Relaxed structures: RuSn2

In RuSn2, every Sn atom was replaced by Al, Ge or Pb. Each began in the structure of RuSn2, and the atoms and the lattice relaxed within its symmetry.

RuSn2 (I4/mcm), relaxed in LDA (SIESTA):
{"group": "I4/mcm", "cell": {"a": 6.355, "c": 5.681}, "sites": [["Ru", "4a", 0, 0, 0.25], ["Sn", "8h", 0.162, 0.338, 0.5]]}

RuAl2 (P4/mmm), relaxed in r2SCAN+SOC (our DFT code):
{"group": "P4/mmm", "cell": {"a": 4.196, "c": 2.84}, "sites": [["Al", "2f", 0, 0.5, 0], ["Ru", "1b", 0, 0, 0.5]]}

RuAl2 (P4/mmm), relaxed in r2SCAN-L (VASP):
{"group": "P4/mmm", "cell": {"a": 4.196, "c": 2.851}, "sites": [["Al", "2f", 0, 0.5, 0], ["Ru", "1b", 0, 0, 0.5]]}

RuAl2 (P4/mmm), relaxed in HSE06 (our DFT code):
{"group": "P4/mmm", "cell": {"a": 4.177, "c": 2.835}, "sites": [["Al", "2f", 0, 0.5, 0], ["Ru", "1b", 0, 0, 0.5]]}

RuAl2 (P4/mmm), relaxed in LDA (SIESTA):
{"group": "P4/mmm", "cell": {"a": 4.171, "c": 2.823}, "sites": [["Al", "2f", 0, 0.5, 0], ["Ru", "1b", 0, 0, 0.5]]}

RuGe2 (I4/mcm), unstable to distortion according to a learned potential, relaxed in LDA (SIESTA):
{"group": "I4/mcm", "cell": {"a": 5.775, "c": 5.473}, "sites": [["Ge", "8h", 0.1536, 0.3464, 0.5], ["Ru", "4a", 0, 0, 0.25]]}

RuPb2 (I4/mcm), relaxed in r2SCAN+SOC (our DFT code):
{"group": "I4/mcm", "cell": {"a": 6.624, "c": 5.939}, "sites": [["Pb", "8h", 0.1663, 0.3337, 0.5], ["Ru", "4a", 0, 0, 0.25]]}

RuPb2 (I4/mcm), relaxed in r2SCAN-L (VASP):
{"group": "I4/mcm", "cell": {"a": 6.696, "c": 5.962}, "sites": [["Pb", "8h", 0.1662, 0.3338, 0.5], ["Ru", "4a", 0, 0, 0.25]]}

RuPb2 (I4/mcm), relaxed in LDA (SIESTA):
{"group": "I4/mcm", "cell": {"a": 6.634, "c": 5.786}, "sites": [["Pb", "8h", 0.1643, 0.3357, 0.5], ["Ru", "4a", 0, 0, 0.25]]}

RuPb2 (I4/mcm), held on the lattice of RuSn2, relaxed in r2SCAN (our DFT code):
{"group": "I4/mcm", "cell": {"a": 6.379, "c": 5.771}, "sites": [["Pb", "8h", 0.1641, 0.3359, 0.5], ["Ru", "4a", 0, 0, 0.25]]}

RuPb2 (I4/mcm), held on the lattice of RuSn2, relaxed in PBEsol (our DFT code):
{"group": "I4/mcm", "cell": {"a": 6.356, "c": 5.712}, "sites": [["Pb", "8h", 0.1636, 0.3364, 0.5], ["Ru", "4a", 0, 0, 0.25]]}

RuPb2 (I4/mcm), held on the lattice of RuSn2, relaxed in r2SCAN+SOC (our DFT code):
{"group": "I4/mcm", "cell": {"a": 6.38, "c": 5.769}, "sites": [["Pb", "8h", 0.1639, 0.3361, 0.5], ["Ru", "4a", 0, 0, 0.25]]}

RuPb2 (I4/mcm), held on the lattice of RuSn2, relaxed in r2SCAN-L (VASP):
{"group": "I4/mcm", "cell": {"a": 6.415, "c": 5.804}, "sites": [["Pb", "8h", 0.1639, 0.3361, 0.5], ["Ru", "4a", 0, 0, 0.25]]}

RuPb2 (I4/mcm), held on the lattice of RuSn2, relaxed in HSE06 (our DFT code):
{"group": "I4/mcm", "cell": {"a": 6.331, "c": 5.767}, "sites": [["Pb", "8h", 0.1649, 0.3351, 0.5], ["Ru", "4a", 0, 0, 0.25]]}

RuPb2 (I4/mcm), held on the lattice of RuSn2, relaxed in LDA (SIESTA):
{"group": "I4/mcm", "cell": {"a": 6.355, "c": 5.681}, "sites": [["Pb", "8h", 0.1626, 0.3374, 0.5], ["Ru", "4a", 0, 0, 0.25]]}
